Orthorhombic Cs2Y2CaMgSe6 from first principles

This crystal was modelled from CsYZnSe3 (Cmcm) by replacing 50% of the Zn by Mg in an ordered pattern, then replacing Zn by Ca.

Structure relaxed by r2SCAN in our DFT code. Also run on that structure: the hybrid HSE06 (our DFT code). Relaxed separately: PBEsol (our DFT code).

Computing times, on virtual CPUs of a shared Intel Xeon server
Method | k-points | One run
r2SCAN (our DFT code) | 6×6×2 | 4.8 min on 2 CPUs
PBEsol (our DFT code) | 6×6×2 | 1.9 min on 2 CPUs
MS-B86bl (VASP) | 6×6×2 | not given
r2SCAN0 (VASP) | 3×3×1 | not given
HSE06 (our DFT code) | 3×3×1 | 3.7 min on 1 CPU
One run is the wall time to compute the 12-atom cell from scratch, at fixed geometry with those k-points, plus any analysis of its bands, orbitals and charges, which differs between methods.

data_Cs2Y2CaMgSe6
_symmetry_space_group_name_H-M 'Amm2'
_symmetry_Int_Tables_number 38
_cell_length_a 11.438
_cell_length_b 4.333
_cell_length_c 16.16
_cell_angle_alpha 90
_cell_angle_beta 90
_cell_angle_gamma 90
loop_
_atom_site_label
_atom_site_fract_x
_atom_site_fract_y
_atom_site_fract_z
Mg1 0.5 0 0.5412
Ca1 0 0 0.4523
Se1 0.5 0 0.952
Se2 0 0 0.0559
Se3 0.2175 0 0.3833
Se4 0.3052 0 0.6161
Y1 0.2578 0 0.0017
Cs1 0.5 0 0.2633
Cs2 0 0 0.7331

Y has 6 Se at 2.88 to 3.08 Å.

Property | r2SCAN | HSE06 | PBEsol
Band gap (eV) | 2.64 | 3.16 | 2.12
Formation energy (eV/atom) | −1.881 | n/a | −1.610
Volume per atom (Å³) | 33.37 | n/a | 31.90
Bulk modulus (GPa) | n/a | n/a | 21
Harmonic-mean electron mass (m_e) | 0.835 | n/a | 0.807
Harmonic-mean hole mass (m_e) | 1.81 | n/a | 1.43

In r2SCAN the gap is indirect; the valence edge is mainly Se p; the conduction edge is mainly Y d. r2SCAN0 typically makes a semiconductor's gap 0.7 eV too wide. The hybrid r2SCAN0 in the program VASP disagrees on the band gap, giving 4.20 eV.

At 0 K, r2SCAN finds a vibration that is very soft or unstable.